Relaxed structures: SbNi2GaO6

In SbNi2GaO6, every Sb atom was replaced by P, As or Bi. Each began in the structure of SbNi2GaO6, and the atoms and the lattice relaxed within its symmetry.

SbNi2GaO6 (R3), spin-polarized, relaxed in PBEsol (our DFT code):
{"group": "R3", "cell": {"a": 5.091, "c": 13.634}, "sites": [["Ga", "3a", 0, 0, 0.2077], ["Ni", "3a", 0, 0, 0.0026], ["Ni", "3a", 0, 0, 0.4999], ["O", "9b", 0.0328, 0.6724, 0.2683], ["O", "9b", 0.0345, 0.3633, 0.769], ["Sb", "3a", 0, 0, 0.7022]]}

SbNi2GaO6 (R3), spin-polarized, relaxed in SCAN+rVV10 (VASP):
{"group": "R3", "cell": {"a": 5.089, "c": 13.604}, "sites": [["Ga", "3a", 0, 0, 0.2067], ["Ni", "3a", 0, 0, 0.0002], ["Ni", "3a", 0, 0, 0.498], ["O", "9b", 0.0379, 0.6798, 0.2696], ["O", "9b", 0.0384, 0.3579, 0.7697], ["Sb", "3a", 0, 0, 0.7015]]}

SbNi2GaO6 (R3), spin-polarized, relaxed in CAM-B3LYP (VASP):
{"group": "R3", "cell": {"a": 5.104, "c": 13.686}, "sites": [["Ga", "3a", 0, 0, 0.7927], ["Ni", "3a", 0, 0, 0.5031], ["Ni", "3a", 0, 0, 0.9996], ["O", "9b", 0.0164, 0.7076, 0.3965], ["O", "9b", 0.0187, 0.3121, 0.8972], ["Sb", "3a", 0, 0, 0.2991]]}

SbNi2GaO6 (R3), spin-polarized, relaxed in HSE06 (our DFT code):
{"group": "R3", "cell": {"a": 5.098, "c": 13.665}, "sites": [["Ga", "3a", 0, 0, 0.7929], ["Ni", "3a", 0, 0, 0.5028], ["Ni", "3a", 0, 0, 0.9992], ["O", "9b", 0.0163, 0.7072, 0.3967], ["O", "9b", 0.0188, 0.3121, 0.8972], ["Sb", "3a", 0, 0, 0.2993]]}

SbNi2GaO6 (R3), spin-polarized, relaxed in LDA (CP2K):
{"group": "R3", "cell": {"a": 5.062, "c": 13.501}, "sites": [["Ga", "3a", 0, 0, 0.2091], ["Ni", "3a", 0, 0, 0.0026], ["Ni", "3a", 0, 0, 0.5007], ["O", "9b", 0.0016, 0.6958, 0.6004], ["O", "9b", 0.0073, 0.302, 0.102], ["Sb", "3a", 0, 0, 0.7047]]}

PNi2GaO6 (R3), spin-polarized, relaxed in PBEsol (our DFT code):
{"group": "R3", "cell": {"a": 4.885, "c": 12.941}, "sites": [["Ga", "3a", 0, 0, 0.789], ["Ni", "3a", 0, 0, 0.5074], ["Ni", "3a", 0, 0, 0.9953], ["O", "9b", 0.0138, 0.7245, 0.3914], ["O", "9b", 0.0549, 0.3542, 0.9025], ["P", "3a", 0, 0, 0.3022]]}

PNi2GaO6 (R3), spin-polarized, relaxed in HSE06 (our DFT code):
{"group": "R3", "cell": {"a": 4.892, "c": 12.93}, "sites": [["Ga", "3a", 0, 0, 0.7884], ["Ni", "3a", 0, 0, 0.5087], ["Ni", "3a", 0, 0, 0.9987], ["O", "9b", 0.0237, 0.7319, 0.3903], ["O", "9b", 0.0608, 0.3553, 0.9023], ["P", "3a", 0, 0, 0.302]]}

AsNi2GaO6 (R3), spin-polarized, relaxed in PBEsol (our DFT code):
{"group": "R3", "cell": {"a": 4.98, "c": 13.299}, "sites": [["As", "3a", 0, 0, 0.2998], ["Ga", "3a", 0, 0, 0.7898], ["Ni", "3a", 0, 0, 0.5032], ["Ni", "3a", 0, 0, 0.9961], ["O", "9b", 0.0056, 0.368, 0.5668], ["O", "9b", 0.0069, 0.7097, 0.3955]]}

AsNi2GaO6 (R3), spin-polarized, relaxed in CAM-B3LYP (VASP):
{"group": "R3", "cell": {"a": 4.99, "c": 13.288}, "sites": [["As", "3a", 0, 0, 0.6995], ["Ga", "3a", 0, 0, 0.2103], ["Ni", "3a", 0, 0, 0.0008], ["Ni", "3a", 0, 0, 0.4942], ["O", "9b", 0.0015, 0.3747, 0.4334], ["O", "9b", 0.0534, 0.686, 0.2731]]}

AsNi2GaO6 (R3), spin-polarized, relaxed in HSE06 (our DFT code):
{"group": "R3", "cell": {"a": 4.985, "c": 13.264}, "sites": [["As", "3a", 0, 0, 0.3007], ["Ga", "3a", 0, 0, 0.79], ["Ni", "3a", 0, 0, 0.5056], ["Ni", "3a", 0, 0, 0.9989], ["O", "9b", 0.0193, 0.7197, 0.3936], ["O", "9b", 0.0417, 0.3351, 0.8999]]}

BiNi2GaO6 (R3), spin-polarized, relaxed in SCAN+rVV10 (VASP) (doubtful):
{"group": "R3", "cell": {"a": 5.151, "c": 13.698}, "sites": [["Bi", "3a", 0, 0, 0.7277], ["Ga", "3a", 0, 0, 0.2046], ["Ni", "3a", 0, 0, 0.5088], ["Ni", "3a", 0, 0, 0.9962], ["O", "9b", 0.0121, 0.4318, 0.7696], ["O", "9b", 0.0139, 0.7028, 0.5928]]}

BiNi2GaO6 (R3), spin-polarized, relaxed in LDA (CP2K):
{"group": "R3", "cell": {"a": 5.128, "c": 13.361}, "sites": [["Bi", "3a", 0, 0, 0.2714], ["Ga", "3a", 0, 0, 0.7922], ["Ni", "3a", 0, 0, 0.0015], ["Ni", "3a", 0, 0, 0.4933], ["O", "9b", 0.0393, 0.6902, 0.0733], ["O", "9b", 0.1033, 0.35, 0.5658]]}

AsNi2GaO6 (R3), held on the lattice of SbNi2GaO6, spin-polarized, relaxed in r2SCAN (our DFT code):
{"group": "R3", "cell": {"a": 5.1, "c": 13.654}, "sites": [["As", "3a", 0, 0, 0.2995], ["Ga", "3a", 0, 0, 0.7849], ["Ni", "3a", 0, 0, 0.504], ["Ni", "3a", 0, 0, 0.9966], ["O", "9b", 0.0163, 0.7182, 0.395], ["O", "9b", 0.0398, 0.3349, 0.9019]]}

AsNi2GaO6 (R3), held on the lattice of SbNi2GaO6, spin-polarized, relaxed in PBEsol (our DFT code):
{"group": "R3", "cell": {"a": 5.091, "c": 13.634}, "sites": [["As", "3a", 0, 0, 0.2993], ["Ga", "3a", 0, 0, 0.7867], ["Ni", "3a", 0, 0, 0.5022], ["Ni", "3a", 0, 0, 0.9949], ["O", "9b", 0.005, 0.3684, 0.5683], ["O", "9b", 0.0074, 0.7116, 0.3959]]}

AsNi2GaO6 (R3), held on the lattice of SbNi2GaO6, spin-polarized, relaxed in HSE06 (our DFT code):
{"group": "R3", "cell": {"a": 5.098, "c": 13.665}, "sites": [["As", "3a", 0, 0, 0.3002], ["Ga", "3a", 0, 0, 0.7832], ["Ni", "3a", 0, 0, 0.5048], ["Ni", "3a", 0, 0, 0.9965], ["O", "9b", 0.0193, 0.7218, 0.3945], ["O", "9b", 0.0436, 0.3382, 0.9026]]}
